Pb2MnV6O18 (R3)

The starting structure is that of PbNb2O6 (R3), with the Pb on one of its sites replaced by Mn, and Nb replaced by V.

VASP relaxed the atoms and the lattice in PBE+U, with PBE PAW potentials (O, V_pv, Mn_pv, Pb_d), a 520 eV cutoff, Gaussian smearing of 0.05 eV, U = 3.25 eV on V d, U = 3.9 eV on Mn d and 3×3×3 k-points along the computed cell's own vectors. r2SCAN was run once at that geometry, with no U, from the same starting spins. The spins are collinear and spin–orbit coupling is left out, so no moment has an orbital part. An atom's moment is the part within a sphere round it, so the atoms' moments needn't add up to the cell's. In a test, such moments on V to Ni lay typically 0.2 to 0.4 μB from measured ordered moments.

Computing times, on virtual CPUs of a shared Intel Xeon server
Method | k-points | Work | Runs | Total CPU time
PBE+U (VASP) | 3×3×3 | 1 cell of 27 atoms, relaxed | 5 | 68 min
r2SCAN (VASP) | 3×3×3 | 1 cell of 27 atoms, fixed geometry | 1 | 45 min
A total includes any relaxation, mostly from another method's geometry, and further runs for band edges, spin states, other properties or references, whose cells and meshes can differ.

The PBE+U formation energy is against the pure elements, each relaxed by the same method but with no U on V or Mn. It includes the fitted corrections of Wang et al. (2021) that the Materials Project uses: −0.687 eV for each O, −1.700 eV for each V and −1.668 eV for each Mn. In a test on known compounds, such values lay typically 0.05 eV per atom from measured enthalpies, and over 0.18 in one case of ten. It doesn't show whether the crystal is stable against other compounds.

The crystal is trigonal, R3 (No. 146, hexagonal axes), with a = 9.988 Å, c = 12.493 Å. These and the sites are of the conventional cell, and the computed one has 27 atoms.

Element | Site | Position | Spin moment in PBE+U (μB) | Spin moment in r2SCAN (μB)
O | 9b | 0.0108, 0.2892, 0.3315 | 0.00 | 0.00
O | 9b | 0.2845, 0.2830, 0.3125 | 0.00 | 0.00
O | 9b | 0.1013, 0.2025, 0.1330 | 0.00 | 0.01
O | 9b | 0.3569, 0.1773, 0.1311 | 0.00 | 0.00
O | 9b | 0.1907, 0.0961, 0.5050 | 0.00 | 0.01
O | 9b | 0.5129, 0.0239, 0.1819 | 0.00 | 0.00
V | 9b | 0.0200, 0.3420, 0.1267 | 0.03 | 0.04
V | 9b | 0.3134, 0.3255, 0.1836 | 0.03 | 0.04
Mn | 3a | 0, 0, 0.0574 | 4.54 | 4.40
Pb | 3a | 0, 0, 0.6379 | 0.00 | 0.00
Pb | 3a | 0, 0, 0.3489 | 0.00 | 0.00

Property | Method and value
Net spin moment of the 27-atom cell | PBE+U gives 5.00 μB, r2SCAN gives 4.99 μB
Formation energy | PBE+U gives −2.177 eV/atom
Volume | PBE+U gives 13.32 Å³ per atom

In PBE+U the state given has parallel spins, and a gap at the computed k-points. Its spins started with sizes of 3 μB on V and 5 μB on Mn. The crystal was relaxed from a start with parallel spins. No other order was tried, so the true one is left open. The relaxation kept the symmetry of the atoms and their starting spins. Any distortions of under 0.02 Å were then averaged out.